Magnetic moments of HfFeIn (P21/m)

The starting structure is that of LuRhIn (Pnma), with Rh replaced by Fe, and Lu replaced by Hf.

VASP relaxed the atoms and the lattice in PBE, with PBE PAW potentials (Fe_pv, In_d, Hf_pv), a 520 eV cutoff, Gaussian smearing of 0.1 eV and 8×4×2 k-points along the computed cell's own vectors. The spins are collinear and spin–orbit coupling is left out, so no moment has an orbital part. An atom's moment is the part within a sphere round it, so the atoms' moments needn't add up to the cell's. In a test, such moments on V to Ni lay typically 0.2 to 0.4 μB from measured ordered moments. In a test, a search of spin orders like the one below ended with antiparallel spins for three in four known antiferromagnets, and with parallel ones for seven in eight ferromagnets.

Computing times, on virtual CPUs of a shared server
Method | k-points | Work | Runs | Total CPU time
PBE (VASP) | 8×4×2 | 1 cell of 24 atoms, relaxed | 11 | 21 h
A total includes any relaxation, mostly from another method's geometry, and further runs for band edges, spin states, other properties or references, whose cells and meshes can differ.

The atoms moved far, or the cell changed much in shape, as it relaxed. So its bonds may not be those of the starting structure. The relaxed crystal lies within 0.1 Å of the higher symmetry Pnma. In a test of crystals so near a higher symmetry, about one in twenty had stopped over 1 meV per atom short of its minimum. The PBE formation energy is against the pure elements, each relaxed by the same method, and has no fitted corrections. In a test on known compounds, such values lay typically 0.05 eV per atom from measured enthalpies, and over 0.18 in one case of ten. It doesn't show whether the crystal is stable against other compounds.

The crystal is monoclinic (P21/m). Its 24-atom cell in POSCAR format:
HfFeIn
1.0
0 -3.5087 0
-6.9178 0 0.0121
0.0312 0 -17.8549
Fe In Hf
8 8 8
Direct
0.75 0.2329 0.6664
0.25 0.7671 0.8336
0.75 0.7335 0.5834
0.25 0.2665 0.9166
0.75 0.2329 0.1664
0.25 0.7671 0.3336
0.75 0.7335 0.0834
0.25 0.2665 0.4166
0.25 0.6643 0.9743
0.75 0.3357 0.5257
0.25 0.1641 0.7758
0.75 0.8359 0.7242
0.25 0.6643 0.4743
0.75 0.3357 0.0257
0.25 0.1641 0.2758
0.75 0.8359 0.2242
0.75 0.9867 0.9101
0.25 0.0133 0.5899
0.75 0.4887 0.8399
0.25 0.5113 0.6601
0.75 0.9867 0.4101
0.25 0.0133 0.0899
0.75 0.4887 0.3399
0.25 0.5113 0.1601

Spin moments in μB, in the same order of atoms:
PBE: 0.79 0.79 1.02 1.02 −0.79 −0.79 −1.02 −1.02 0.01 0.01 −0.02 −0.02 −0.01 −0.01 0.02 0.02 −0.14 −0.14 −0.16 −0.16 0.14 0.14 0.16 0.16

Property | Method and value
Net spin moment of the 24-atom cell | PBE gives 0.00 μB
Formation energy | PBE gives −0.051 eV/atom
Volume | PBE gives 18.06 Å³ per atom

In PBE the state given has antiparallel spins that cancel, and no gap or one of under 0.1 eV. Its spins started with sizes of 3 μB on Fe. The cell was doubled to hold this order. The crystal was first relaxed from a start with parallel spins, and two other patterns of signs were then tried at that geometry. The lower lay 6 meV per atom of Fe below the first state, so it was relaxed in its turn and is the one given. The first had parallel spins, with a net moment of 3.46 μB for this cell. So small a difference leaves the true order open. The relaxation kept the symmetry of the atoms and their starting spins. Any distortions of under 0.02 Å were then averaged out. The crystal started in the space group Pnma and ended in P21/m. That change may belong to this one state at 0 K, and need not be seen in a sample.